Computed properties of PtAgCu2 (R3m)

This crystal was modelled from NiAgCu2 (R3m; itself made from Cu by substitution) by replacing Ni by Pt.

We optimised the atoms and lattice with plane-wave PBEsol in VASP, keeping the symmetry. For comparison we relaxed it with the machine-learned potential SevenNet-l3i5.

Computing times, on virtual CPUs of a shared server
Method | k-points | One run
PBEsol (VASP) | 16×16×16 | 1.9 min on 2 CPUs
r2SCAN (VASP) | 16×16×16 | 5.8 min on 6 CPUs
SevenNet-l3i5 | n/a | under 1 s on 1 CPU
One run is the wall time to compute the 4-atom cell from scratch, at fixed geometry with those k-points, plus any analysis of its bands, orbitals and charges, which differs between methods.

The plasma energy is the unscreened one, from the bands' slopes on the Fermi surface, which was sampled on a fine grid of its own, and not on the k-mesh. It is not the plasmon's energy, which is shifted by transitions between bands. Among metals that have been measured, Drude fits to optical data mostly come within 10% of such values for simple and noble metals. They are up to about 40% lower for transition metals and their compounds, and lower still for strongly correlated ones. The mean over directions is a root mean square. Spin-orbit coupling can matter with Pt: in tests on metals with 5d elements, it lowered the plasma energy by 5% typically and 17% at most. The product ρλ of resistivity and mean free path follows from the Fermi surface alone, which was sampled on a fine grid of its own, and not on the k-mesh. It assumes one mean free path λ for all electrons, and gives neither ρ nor λ by itself. The smaller it is, the less resistivity a thin film's or wire's surfaces add. As a guide to real films it is rough: among metals that have been measured, fits to resistivity against thickness match it for some, and are larger for most, at times tenfold. The mean over directions is a harmonic one, and can be far from the value in any one direction: here the values in the basal plane and along c differ by a factor of up to 1.7. Spin-orbit coupling can matter with Pt: in tests on W and Pt, it raised ρλ by 10 to 25%.

data_PtAgCu2
_symmetry_space_group_name_H-M 'R3m'
_symmetry_Int_Tables_number 160
_cell_length_a 2.712
_cell_length_b 2.712
_cell_length_c 25.892
_cell_angle_alpha 90
_cell_angle_beta 90
_cell_angle_gamma 120
loop_
_atom_site_label
_atom_site_fract_x
_atom_site_fract_y
_atom_site_fract_z
Pt1 0 0 0.4945
Cu1 0 0 0.0051
Cu2 0 0 0.7463
Ag1 0 0 0.254

Property | PBEsol | SevenNet-l3i5
Formation energy (eV/atom) | −0.005 | 0.006
Volume per atom (Å³) | 13.74 | 14.53
Drude plasma energy (mean over directions), in eV | 7.19 | n/a
Resistivity times mean free path, ρλ (mean over directions), in 10⁻¹⁶ Ω m² | 8.64 | n/a

It has no band gap in PBEsol, and the states at the Fermi level are mainly Pt d and Cu d.

At 0 K, SevenNet-l3i5 finds no imaginary vibration in a supercell of 64 atoms.